Sn3Si5C4Ge4 (Cm)

This crystal was derived from Si2CGe (Pmc21; itself made from SiC by substitution) by replacing 37.5% of the Si by Sn in an ordered pattern.

How was it computed?
Structure relaxed by r2SCAN in the program VASP. Relaxed separately: PBEsol (GPAW) and the machine-learned potential PET-MAD-S 1.6.

Computing times, on virtual CPUs of a shared Intel Xeon server
Method | k-points | One run
r2SCAN (VASP) | 6×6×6 | not given
r2SCAN (GPAW) | 6×6×6 | 6.7 min on 8 CPUs
PBEsol (GPAW) | 6×6×6 | 3.3 min on 8 CPUs
PET-MAD-S 1.6 | n/a | under 1 s on 1 CPU
One run is the wall time to compute the 16-atom cell from scratch, at fixed geometry with those k-points, plus any analysis of its bands, orbitals and charges, which differs between methods.

The formation energy's elemental references include diamond-cubic C. The density of states is a broadened average over interpolated bands, and can be 20% or more from the value at the Fermi level itself.

Where are the atoms?
The crystal is monoclinic (Cm). Its primitive cell in POSCAR format:
Sn3Si5C4Ge4
1.0
0.0245 -5.9152 -3.6725
0.0245 -5.9152 3.6725
-6.3846 0.0263 3.6725
C Sn Si Ge
4 3 5 4
Direct
0.3692 0.9883 0.8832
0.8715 0.486 0.8832
0.2668 0.5945 0.1292
0.7237 0.1376 0.1292
0.5967 0.8772 0.7195
0.0839 0.3758 0.7081
0.1272 0.8399 0.2873
0.7011 0.3315 0.8735
0.205 0.8277 0.8735
0.0863 0.4468 0.1324
0.5791 0.9539 0.1324
0.6167 0.3453 0.2715
0.7856 0.1207 0.6649
0.2882 0.6042 0.684
0.3595 0.0378 0.3217
0.8393 0.5327 0.3066

What does the calculation predict?
Method | Formation energy (eV/atom) | Volume per atom (Å³) | Bulk modulus (GPa) | Density of states within 0.4 eV of E_F (states/eV per atom)
r2SCAN | 0.281 | 17.34 | n/a | 0.06
PBEsol | 0.292 | 17.28 | n/a | 0.10
PET-MAD-S 1.6 | 0.299 | 17.29 | 106 | n/a

It has no band gap in r2SCAN.

What is known of its stability?
At 0 K, PET-MAD-S 1.6 finds no imaginary vibration in a supercell of 64 atoms. In r2SCAN it is unstable against its elements.